Relaxed structures: Ni4CuAl3

Films of Ni4CuAl3 with (110) faces were cut to different thicknesses. Each has the bulk's composition, and bare surfaces. The in-plane lattice was held at the bulk's, and all atoms relaxed.

Ni4CuAl3 (P4/mmm), relaxed in r2SCAN:
{"group": "P4/mmm", "cell": {"a": 2.862, "c": 11.234}, "sites": [["Al", "1d", 0.5, 0.5, 0.5], ["Al", "2h", 0.5, 0.5, 0.2438], ["Cu", "1c", 0.5, 0.5, 0], ["Ni", "2g", 0, 0, 0.1236], ["Ni", "2g", 0, 0, 0.3729]]}

Ni4CuAl3 (P4/mmm), relaxed in PBEsol:
{"group": "P4/mmm", "cell": {"a": 2.866, "c": 11.172}, "sites": [["Al", "1d", 0.5, 0.5, 0.5], ["Al", "2h", 0.5, 0.5, 0.2431], ["Cu", "1c", 0.5, 0.5, 0], ["Ni", "2g", 0, 0, 0.1229], ["Ni", "2g", 0, 0, 0.3726]]}

The (110) surface of Ni4CuAl3 (P4/mmm), 4.1 Å film, relaxed in r2SCAN:
16
Lattice="11.2338 0 0 0 4.0475 0 0 0 15.0328" pbc="T T F"
Al 2.822 0 6.349
Al 8.412 0 6.349
Al 5.617 0 6.392
Cu 0 0 6.558
Ni 4.233 2.024 6.609
Ni 7 2.024 6.609
Ni 1.549 2.024 6.675
Ni 9.685 2.024 6.675
Ni 1.549 0 8.358
Ni 4.233 0 8.424
Ni 7 0 8.424
Ni 9.685 0 8.358
Cu 0 2.024 8.475
Al 5.617 2.024 8.641
Al 2.822 2.024 8.684
Al 8.412 2.024 8.684

The (110) surface of Ni4CuAl3 (P4/mmm), 4.1 Å film, relaxed in PBEsol:
16
Lattice="11.1709 0 0 0 4.0535 0 0 0 15.0328" pbc="T T F"
Al 2.784 0 6.337
Al 8.386 0 6.337
Al 5.585 0 6.384
Cu 0 0 6.537
Ni 4.199 2.027 6.618
Ni 6.972 2.027 6.618
Ni 1.518 2.027 6.676
Ni 9.652 2.027 6.676
Ni 1.518 0 8.357
Ni 4.199 0 8.415
Ni 6.972 0 8.415
Ni 9.652 0 8.357
Cu 0 2.027 8.496
Al 5.585 2.027 8.649
Al 2.784 2.027 8.696
Al 8.386 2.027 8.696

The (110) surface of Ni4CuAl3 (P4/mmm), 6.1 Å film, relaxed in r2SCAN:
24
Lattice="11.2338 0 0 0 4.0475 0 0 0 17.0657" pbc="T T F"
Al 2.758 0 6.415
Al 5.617 0 6.389
Al 8.476 0 6.415
Cu 0 0 6.565
Ni 1.46 2.024 6.622
Ni 4.227 2.024 6.6
Ni 7.007 2.024 6.6
Ni 9.773 2.024 6.622
Ni 1.441 0 8.533
Ni 4.217 0 8.533
Ni 7.017 0 8.533
Ni 9.793 0 8.533
Cu 0 2.024 8.533
Al 2.79 2.024 8.533
Al 5.617 2.024 8.533
Al 8.444 2.024 8.533
Ni 1.46 2.024 10.444
Ni 9.773 2.024 10.444
Cu 0 0 10.501
Ni 4.227 2.024 10.465
Ni 7.007 2.024 10.465
Al 2.758 0 10.651
Al 5.617 0 10.677
Al 8.476 0 10.651

The (110) surface of Ni4CuAl3 (P4/mmm), 6.1 Å film, relaxed in PBEsol:
24
Lattice="11.1709 0 0 0 4.0535 0 0 0 17.0657" pbc="T T F"
Al 2.724 0 6.402
Al 5.585 0 6.393
Al 8.447 0 6.402
Cu 0 0 6.553
Ni 1.433 2.027 6.614
Ni 4.192 2.027 6.6
Ni 6.979 2.027 6.6
Ni 9.738 2.027 6.614
Ni 1.419 0 8.533
Ni 4.182 0 8.533
Ni 6.988 0 8.533
Ni 9.752 0 8.533
Cu 0 2.027 8.533
Al 2.758 2.027 8.533
Al 5.585 2.027 8.533
Al 8.413 2.027 8.533
Cu 0 0 10.513
Ni 1.433 2.027 10.451
Ni 4.192 2.027 10.466
Ni 6.979 2.027 10.466
Ni 9.738 2.027 10.451
Al 2.724 0 10.664
Al 5.585 0 10.672
Al 8.447 0 10.664

The (110) surface of Ni4CuAl3 (P4/mmm), 8.1 Å film, relaxed in r2SCAN:
32
Lattice="11.2338 0 0 0 4.0475 0 0 0 19.0985" pbc="T T F"
Al 2.75 0 6.401
Al 5.617 0 6.42
Al 8.483 0 6.401
Cu 0 0 6.532
Ni 1.455 2.024 6.629
Ni 4.198 2.024 6.619
Ni 7.036 2.024 6.619
Ni 9.779 2.024 6.629
Ni 1.406 0 8.522
Ni 4.199 0 8.547
Ni 7.034 0 8.547
Ni 9.828 0 8.522
Al 5.617 2.024 8.536
Cu 0 2.024 8.565
Al 2.754 2.024 8.557
Al 8.48 2.024 8.557
Cu 0 0 10.533
Al 2.754 0 10.542
Al 8.48 0 10.542
Al 5.617 0 10.562
Ni 1.406 2.024 10.577
Ni 4.199 2.024 10.552
Ni 7.034 2.024 10.552
Ni 9.828 2.024 10.577
Ni 1.455 0 12.47
Ni 4.198 0 12.48
Ni 7.036 0 12.48
Ni 9.779 0 12.47
Cu 0 2.024 12.567
Al 2.75 2.024 12.698
Al 5.617 2.024 12.678
Al 8.483 2.024 12.698

The (110) surface of Ni4CuAl3 (P4/mmm), 8.1 Å film, relaxed in PBEsol:
32
Lattice="11.1709 0 0 0 4.0535 0 0 0 19.0985" pbc="T T F"
Al 2.718 0 6.383
Al 5.585 0 6.41
Al 8.452 0 6.383
Cu 0 0 6.511
Ni 1.426 2.027 6.63
Ni 4.168 2.027 6.617
Ni 7.003 2.027 6.617
Ni 9.745 2.027 6.63
Ni 1.393 0 8.507
Ni 4.172 0 8.535
Ni 6.999 0 8.535
Ni 9.777 0 8.507
Al 5.585 2.027 8.54
Cu 0 2.027 8.583
Al 2.729 2.027 8.561
Al 8.442 2.027 8.561
Cu 0 0 10.516
Al 2.729 0 10.537
Al 8.442 0 10.537
Al 5.585 0 10.558
Ni 1.393 2.027 10.592
Ni 4.172 2.027 10.563
Ni 6.999 2.027 10.563
Ni 9.777 2.027 10.592
Ni 1.426 0 12.468
Ni 4.168 0 12.482
Ni 7.003 0 12.482
Ni 9.745 0 12.468
Cu 0 2.027 12.588
Al 2.718 2.027 12.715
Al 5.585 2.027 12.689
Al 8.452 2.027 12.715

The (110) surface of Ni4CuAl3 (P4/mmm), 10.2 Å film, relaxed in r2SCAN:
40
Lattice="11.2338 0 0 0 4.0475 0 0 0 21.1313" pbc="T T F"
Al 2.752 0 6.421
Al 5.617 0 6.444
Al 8.482 0 6.421
Cu 0 0 6.542
Ni 1.454 2.024 6.622
Ni 4.199 2.024 6.618
Ni 7.035 2.024 6.618
Ni 9.78 2.024 6.622
Ni 1.396 0 8.538
Ni 9.838 0 8.538
Cu 0 2.024 8.54
Al 5.617 2.024 8.54
Ni 4.19 0 8.558
Ni 7.044 0 8.558
Al 2.756 2.024 8.556
Al 8.477 2.024 8.556
Cu 0 0 10.566
Al 2.732 0 10.566
Al 5.617 0 10.566
Al 8.502 0 10.566
Ni 1.382 2.024 10.566
Ni 4.193 2.024 10.566
Ni 7.04 2.024 10.566
Ni 9.852 2.024 10.566
Ni 1.396 0 12.594
Ni 4.19 0 12.574
Ni 7.044 0 12.574
Ni 9.838 0 12.594
Cu 0 2.024 12.591
Al 2.756 2.024 12.575
Al 5.617 2.024 12.591
Al 8.477 2.024 12.575
Ni 1.454 2.024 14.509
Ni 4.199 2.024 14.514
Ni 7.035 2.024 14.514
Ni 9.78 2.024 14.509
Cu 0 0 14.59
Al 2.752 0 14.71
Al 5.617 0 14.687
Al 8.482 0 14.71

The (110) surface of Ni4CuAl3 (P4/mmm), 10.2 Å film, relaxed in PBEsol:
40
Lattice="11.1709 0 0 0 4.0535 0 0 0 21.1313" pbc="T T F"
Al 2.721 0 6.405
Al 5.585 0 6.425
Al 8.45 0 6.405
Cu 0 0 6.532
Ni 1.427 2.027 6.618
Ni 4.169 2.027 6.607
Ni 7.001 2.027 6.607
Ni 9.744 2.027 6.618
Ni 1.383 0 8.534
Ni 4.166 0 8.547
Ni 7.004 0 8.547
Ni 9.788 0 8.534
Cu 0 2.027 8.546
Al 5.585 2.027 8.535
Al 2.736 2.027 8.553
Al 8.435 2.027 8.553
Cu 0 0 10.566
Al 2.715 0 10.566
Al 5.585 0 10.566
Al 8.455 0 10.566
Ni 1.372 2.027 10.566
Ni 4.171 2.027 10.566
Ni 7 2.027 10.566
Ni 9.799 2.027 10.566
Ni 1.383 0 12.597
Ni 4.166 0 12.584
Ni 7.004 0 12.584
Ni 9.788 0 12.597
Cu 0 2.027 12.585
Al 2.736 2.027 12.579
Al 5.585 2.027 12.597
Al 8.435 2.027 12.579
Ni 1.427 2.027 14.513
Ni 4.169 2.027 14.524
Ni 7.001 2.027 14.524
Ni 9.744 2.027 14.513
Cu 0 0 14.599
Al 2.721 0 14.727
Al 5.585 0 14.706
Al 8.45 0 14.727
